Relaxed structures: SrRuO3

In SrRuO3, every Sr atom was replaced by Ba or Pb. Each began in the structure of SrRuO3, and the atoms and the lattice relaxed within its symmetry.

PbRuO3 (Imma), spin-polarized, relaxed in PBE:
{"group": "Imma", "cell": {"a": 5.615, "b": 7.894, "c": 5.701}, "sites": [["O", "4e", 0, 0.25, 0.5689], ["O", "8g", 0.25, 0.042, 0.25], ["Pb", "4e", 0, 0.25, 0.011], ["Ru", "4b", 0, 0, 0.5]]}

PbRuO3 (Imma), spin-polarized, relaxed in r2SCAN:
{"group": "Imma", "cell": {"a": 5.577, "b": 7.838, "c": 5.661}, "sites": [["O", "4e", 0, 0.25, 0.5641], ["O", "8g", 0.25, 0.0388, 0.25], ["Pb", "4e", 0, 0.25, 0.0099], ["Ru", "4b", 0, 0, 0.5]]}

BaRuO3 (Imma), held on the lattice of SrRuO3, spin-polarized, relaxed in PBE:
{"group": "Imma", "cell": {"a": 5.567, "b": 7.876, "c": 5.661}, "sites": [["Ba", "4e", 0, 0.25, 0], ["O", "4e", 0, 0.25, 0.4998], ["O", "8g", 0.25, 0.0001, 0.75], ["Ru", "4b", 0, 0, 0.5]]}
